Relaxed structures: Au6In2Ag

In Au6In2Ag, every Ag atom was replaced by Ge or Sb. Each began in the structure of Au6In2Ag, and the atoms and the lattice relaxed within its symmetry.

Au6In2Ag (C2/m), unstable to distortion according to a learned potential, relaxed in PBEsol:
{"group": "C2/m", "cell": {"a": 5.06, "b": 14.814, "c": 4.934, "beta": 118.86}, "sites": [["Ag", "2d", 0, 0.5, 0.5], ["Au", "4i", 0.1584, 0, 0.8289], ["Au", "8j", 0.1661, 0.1674, 0.3323], ["In", "4g", 0, 0.3402, 0]]}

Au6In2Ge (C2/m), relaxed in r2SCAN:
{"group": "C2/m", "cell": {"a": 4.885, "b": 16.695, "c": 4.874, "beta": 119.01}, "sites": [["Au", "4i", 0.1658, 0.5, 0.8339], ["Au", "8j", 0.1659, 0.1629, 0.3328], ["Ge", "2c", 0, 0, 0.5], ["In", "4g", 0, 0.3332, 0]]}

Au6In2Ge (C2/m), relaxed in HSE06:
{"group": "C2/m", "cell": {"a": 4.922, "b": 16.329, "c": 4.931, "beta": 119.52}, "sites": [["Au", "4i", 0.1652, 0.5, 0.8335], ["Au", "8j", 0.1657, 0.1637, 0.3332], ["Ge", "2c", 0, 0, 0.5], ["In", "4g", 0, 0.3342, 0]]}

Au6In2Sb (C2/m), unstable to distortion according to a learned potential, relaxed in r2SCAN (doubtful: it relaxed to a cell whose proportions differ from the given one's by over 8%):
{"group": "C2/m", "cell": {"a": 4.935, "b": 17.35, "c": 4.874, "beta": 118.91}, "sites": [["Au", "4i", 0.1653, 0.5, 0.8343], ["Au", "8j", 0.1681, 0.1611, 0.3325], ["In", "4g", 0, 0.3203, 0], ["Sb", "2c", 0, 0, 0.5]]}

Au6In2Sb (C2/m), unstable to distortion according to a learned potential, relaxed in HSE06:
{"group": "C2/m", "cell": {"a": 4.955, "b": 16.177, "c": 4.977, "beta": 116.77}, "sites": [["Au", "4i", 0.1647, 0.5, 0.8323], ["Au", "8j", 0.1678, 0.1686, 0.331], ["In", "4g", 0, 0.3337, 0], ["Sb", "2c", 0, 0, 0.5]]}

Au6In2Ge (C2/m), held on the lattice of Au6In2Ag, relaxed in PBEsol:
{"group": "C2/m", "cell": {"a": 5.06, "b": 14.813, "c": 4.933, "beta": 118.86}, "sites": [["Au", "4i", 0.1715, 0, 0.8357], ["Au", "8j", 0.1688, 0.1642, 0.3349], ["Ge", "2d", 0, 0.5, 0.5], ["In", "4g", 0, 0.3348, 0]]}

Au6In2Ge (C2/m), held on the lattice of Au6In2Ag, relaxed in r2SCAN:
{"group": "C2/m", "cell": {"a": 5.111, "b": 14.991, "c": 4.989, "beta": 119.27}, "sites": [["Au", "4i", 0.1757, 0, 0.8381], ["Au", "8j", 0.1691, 0.1636, 0.3344], ["Ge", "2d", 0, 0.5, 0.5], ["In", "4g", 0, 0.3335, 0]]}

Au6In2Ge (C2/m), held on the lattice of Au6In2Ag, relaxed in HSE06:
{"group": "C2/m", "cell": {"a": 5.079, "b": 14.96, "c": 4.999, "beta": 118.42}, "sites": [["Au", "4i", 0.1707, 0, 0.8343], ["Au", "8j", 0.1681, 0.1648, 0.3337], ["Ge", "2d", 0, 0.5, 0.5], ["In", "4g", 0, 0.3359, 0]]}
